Computed properties of LaCuCoP2 (I-4m2)

The starting structure is a calculated one from the Alexandria database (agm005021288).

Structure relaxed by PBEsol in our DFT code. Also run on that structure: the hybrid HSE06 (our DFT code). Relaxed separately: the machine-learned potential MACE-MPA-0 and r2SCAN (our DFT code).

Computing times, on virtual CPUs of a shared AMD EPYC server
Method | k-points | One run
PBEsol (our DFT code) | 9×9×9 | 32 s on 1 CPU
r2SCAN (our DFT code) | 9×9×9 | 24 s on 1 CPU
rMS-RPBEl (VASP) | 9×9×9 | not given
HSEsol (our DFT code) | 9×9×9 | 49 s on 6 CPUs
HSE06 (our DFT code) | 9×9×9 | 51 s on 6 CPUs
MACE-MPA-0 | n/a | under 1 s on 1 CPU
PBEsol+DMFT (w2dynamics) | 10×10×10 | not given
One run is the wall time to compute the 5-atom cell from scratch, at fixed geometry with those k-points, plus any analysis of its bands, orbitals and charges, which differs between methods. DMFT's k-points and times are for primitive cells, which can have fewer atoms, and one run covers its bands and all the iterations of its loop.

PBEsol: This metal's shear constants change too much with the k-mesh or smearing to give. The properties listed below are for a state with no moment on Co. The formation energy's elemental references include orthorhombic P. HSE06 tends to make a metal's bands too wide and its moments too large, so a GGA is often nearer to measurement. The density of states is a broadened average over interpolated bands, and can be 20% or more from the value at the Fermi level itself.

Tetragonal, I-4m2 (No. 119), with a = 3.906 Å, c = 10.125 Å
P 4e (0, 0, 0.3654)
Co 2d (1/2, 0, 1/4)
Cu 2c (0, 1/2, 1/4)
La 2a (0, 0, 0)

At 0 K, PBEsol finds no imaginary vibration at the zone centre.

Formation energy (eV/atom): PBEsol gives −0.888, MACE-MPA-0 gives −0.833, r2SCAN gives −0.848
Volume per atom (Å³): PBEsol gives 15.45, MACE-MPA-0 gives 16.38, r2SCAN gives 16.43
Bulk modulus (GPa): PBEsol gives 78, MACE-MPA-0 gives 102, r2SCAN gives 110
Density of states at E_F (states/eV per atom): PBEsol gives 0.62, HSE06 gives 0.34, r2SCAN gives 0.66
Highest phonon at Γ (cm⁻¹): PBEsol gives 337, MACE-MPA-0 gives 283, r2SCAN gives 334

It has no band gap in PBEsol. It has none in HSEsol or HSE06 either. Dynamical mean-field theory (PBEsol+DMFT in w2dynamics; U = 7.3 eV and J = 0.88 eV on Co d; a static U of 2 eV on P p; no 4f states) describes the paramagnet at 600 K. Such results depend on U and J, and some true Mott insulators stay metals. The paramagnet is a Fermi liquid. It has a mass enhancement of 1.2 and no large unscreened d moment.